Crystal record: YSc5S6 (C2/m)

The starting structure is a calculated one from the Alexandria database (agm006121179).

How was it computed?
Our DFT code relaxed the cell in r2SCAN, with our DFT code's soft PAW datasets, plane waves to 500 eV, Gaussian smearing of 0.1 eV. That geometry also served for the hybrid HSE06 (our DFT code) and the hybrid HISS+SOC (our DFT code). A copy was also relaxed with PBEsol (our DFT code).

Computing times, on virtual CPUs of a shared AMD EPYC server
Method | k-points | One run
r2SCAN (our DFT code) | 6×6×5 | 62 s on 1 CPU
r2SCAN (VASP) | 6×6×5 | not given
PBEsol (our DFT code) | 6×6×5 | 48 s on 1 CPU
r2SCAN+SOC (our DFT code) | 6×6×5 | 58 s on 2 CPUs
HSE06 (our DFT code) | 6×6×5 | 74 s on 6 CPUs
HISS+SOC (our DFT code) | 6×6×5 | 3.9 min on 16 CPUs
One run is the wall time to compute the 12-atom cell from scratch, at fixed geometry with those k-points, plus any analysis of its bands, orbitals and charges, which differs between methods.

The formation energy's elemental references include the S8 molecule. HSE06 tends to make a metal's bands too wide and its moments too large, so a GGA is often nearer to measurement. HISS+SOC tends to make a metal's bands too wide and its moments too large, so a GGA is often nearer to measurement. HISS is a doubly range-separated hybrid on PBE, with exact exchange only at middle range. The density of states is a broadened average over interpolated bands, and can be 20% or more from the value at the Fermi level itself.

Where are the atoms?
{"space_group": "C2/m (No. 12)", "abc_angstrom": [6.452, 11.166, 6.452], "angles": [90, 109.47, 90], "sites": [["S", "4i", 0.7424, 0, 0.2543], ["S", "8j", 0.2566, 0.1717, 0.256], ["Sc", "2d", 0, 0.5, 0.5], ["Sc", "4g", 0, 0.3348, 0], ["Sc", "4h", 0, 0.1624, 0.5], ["Y", "2a", 0, 0, 0]]}

What does the calculation predict?
Property | Method and value
Formation energy (eV/atom) | r2SCAN gives −2.162, PBEsol gives −2.033
Volume per atom (Å³) | r2SCAN gives 18.26, PBEsol gives 17.61
Bulk modulus (GPa) | PBEsol gives 108
Density of states within 0.4 eV of E_F (states/eV per atom) | r2SCAN gives 0.52, HSE06 gives 0.43, PBEsol gives 0.51, HISS+SOC gives 0.41
Shear modulus (GPa) | PBEsol gives 55
Debye temperature from elasticity (K) | PBEsol gives 473

It has no band gap in r2SCAN, and the states at the Fermi level are mainly Sc d. It has none in HSE06 or HISS+SOC either.

What is known of its stability?
At 0 K, PBEsol finds no imaginary vibration at the zone centre.